Relaxed structures: NbSe2

The amount of Zn in NbSe2 was varied, by putting it in place of one Nb atom (site 1 of 3) in cells of 48 and 12 atoms. In each cell the atoms and the lattice relaxed.

Zn substituting for Nb (site 1 of 3) in NbSe2 (P-6m2), 6.25% Zn, relaxed in r2SCAN+D3(BJ):
{"group": "P-6m2", "cell": {"a": 6.934, "c": 25.254}, "sites": [["Nb", "1f", "2/3", "1/3", 0.5], ["Nb", "2h", "1/3", "2/3", 0.2486], ["Nb", "3j", 0.3161, 0.1581, 0], ["Nb", "3k", 0.173, 0.346, 0.5], ["Nb", "6n", 0.3208, 0.1604, 0.2486], ["Se", "2g", 0, 0, 0.1809], ["Se", "2g", 0, 0, 0.3168], ["Se", "2h", "1/3", "2/3", 0.432], ["Se", "2i", "2/3", "1/3", 0.0637], ["Se", "6n", 0.164, 0.328, 0.0671], ["Se", "6n", 0.3317, 0.1659, 0.4352], ["Se", "6n", 0.5009, 0.0018, 0.3137], ["Se", "6n", 0.501, 0.002, 0.1842], ["Zn", "1c", "1/3", "2/3", 0]]}

Zn substituting for Nb (site 1 of 3) in NbSe2 (P-6m2), 6.25% Zn, relaxed in rVV10:
{"group": "P-6m2", "cell": {"a": 7.032, "c": 25.44}, "sites": [["Nb", "1f", "2/3", "1/3", 0.5], ["Nb", "2h", "1/3", "2/3", 0.2485], ["Nb", "3j", 0.3175, 0.1587, 0], ["Nb", "3k", 0.1671, 0.3342, 0.5], ["Nb", "6n", 0.3231, 0.1616, 0.2484], ["Se", "2g", 0, 0, 0.1803], ["Se", "2g", 0, 0, 0.3169], ["Se", "2h", "1/3", "2/3", 0.4334], ["Se", "2i", "2/3", "1/3", 0.0644], ["Se", "6n", 0.1634, 0.3268, 0.068], ["Se", "6n", 0.3334, 0.1667, 0.4336], ["Se", "6n", 0.5007, 0.0014, 0.3144], ["Se", "6n", 0.5009, 0.0017, 0.1832], ["Zn", "1c", "1/3", "2/3", 0]]}

Zn substituting for Nb (site 1 of 3) in NbSe2 (P-6m2), 25% Zn, relaxed in r2SCAN+D3(BJ):
12
Lattice="1.7674 3.061 0 -3.5346 -0.0002 0 0 0 24.3537" pbc="T T T"
Zn -0.002 1.549 0.013
Se -1.769 0.528 1.429
Se -1.785 0.514 4.315
Nb -1.785 2.554 5.93
Se -1.785 0.514 7.554
Se -1.79 2.547 10.553
Nb -0.022 1.527 12.19
Se -1.79 2.547 13.826
Se -1.785 0.514 16.825
Nb -1.785 2.554 18.449
Se -1.785 0.514 20.064
Se -1.769 0.528 22.95

Zn substituting for Nb (site 1 of 3) in NbSe2 (P-6m2), 25% Zn, relaxed in rVV10:
12
Lattice="1.7941 3.1076 0 -3.5882 0.0001 0 0 0 24.6919" pbc="T T T"
Zn -0.024 1.548 0.013
Se -1.818 0.513 1.482
Se -1.807 0.525 4.412
Nb -1.807 2.597 6.051
Se -1.807 0.525 7.706
Se -1.804 2.603 10.694
Nb -0.01 1.567 12.359
Se -1.804 2.603 14.024
Se -1.807 0.525 17.012
Nb -1.807 2.597 18.667
Se -1.807 0.525 20.306
Se -1.818 0.513 23.236
